Relaxed structures: Al2AsSb

In Al2AsSb, a fraction x of the As atoms was replaced by P. Every composition used one cell of 16 atoms with 4 of these sites, and the atoms and the lattice relaxed.

Al8As3PSb4 (I-4m2), relaxed in r2SCAN+D3(BJ) (VASP):
{"group": "I-4m2", "cell": {"a": 8.303, "c": 11.77}, "sites": [["Al", "8i", 0, 0.2448, 0.1132], ["Al", "8i", 0, 0.2505, 0.6149], ["As", "2b", 0, 0, 0.5], ["As", "4f", 0, 0.5, 0.0008], ["P", "2a", 0, 0, 0], ["Sb", "8h", 0.2499, 0.2501, 0.25]]}

Al8As3PSb4 (I-4m2), relaxed in PBE (CP2K):
{"group": "I-4m2", "cell": {"a": 8.427, "c": 11.933}, "sites": [["Al", "8i", 0, 0.2445, 0.1136], ["Al", "8i", 0, 0.2505, 0.6157], ["As", "2b", 0, 0, 0.5], ["As", "4f", 0, 0.5, 0.0006], ["P", "2a", 0, 0, 0], ["Sb", "8h", 0.2499, 0.2501, 0.25]]}

Al4AsPSb2 (P-42m), relaxed in r2SCAN+D3(BJ) (VASP):
{"group": "P-42m", "cell": {"a": 5.843, "c": 5.86}, "sites": [["Al", "4n", 0.2454, 0.2454, 0.2259], ["As", "1d", 0.5, 0.5, 0], ["P", "1a", 0, 0, 0], ["Sb", "2f", 0, 0.5, 0.5]]}

Al4AsPSb2 (P-42m), relaxed in PBE (CP2K):
{"group": "P-42m", "cell": {"a": 5.927, "c": 5.938}, "sites": [["Al", "4n", 0.245, 0.245, 0.227], ["As", "1d", 0.5, 0.5, 0], ["P", "1a", 0, 0, 0], ["Sb", "2f", 0, 0.5, 0.5]]}

Al8AsP3Sb4 (I-4m2), relaxed in r2SCAN+D3(BJ) (VASP):
{"group": "I-4m2", "cell": {"a": 8.224, "c": 11.675}, "sites": [["Al", "8i", 0, 0.2495, 0.111], ["Al", "8i", 0, 0.2551, 0.6128], ["As", "2b", 0, 0, 0.5], ["P", "2a", 0, 0, 0], ["P", "4f", 0, 0.5, 0.0006], ["Sb", "8h", 0.2498, 0.2502, 0.25]]}

Al8AsP3Sb4 (I-4m2), relaxed in PBE (CP2K):
{"group": "I-4m2", "cell": {"a": 8.338, "c": 11.824}, "sites": [["Al", "8i", 0, 0.2495, 0.1114], ["Al", "8i", 0, 0.2555, 0.6134], ["As", "2b", 0, 0, 0.5], ["P", "2a", 0, 0, 0], ["P", "4f", 0, 0.5, 0.0005], ["Sb", "8h", 0.2499, 0.2501, 0.25]]}

Al2PSb (P-4m2), relaxed in r2SCAN+D3(BJ) (VASP):
{"group": "P-4m2", "cell": {"a": 4.092, "c": 5.814}, "sites": [["Al", "2g", 0, 0.5, 0.7784], ["P", "1a", 0, 0, 0], ["Sb", "1c", 0.5, 0.5, 0.5]]}

Al2PSb (P-4m2), relaxed in PBE (CP2K):
{"group": "P-4m2", "cell": {"a": 4.147, "c": 5.886}, "sites": [["Al", "2g", 0, 0.5, 0.7776], ["P", "1a", 0, 0, 0], ["Sb", "1c", 0.5, 0.5, 0.5]]}
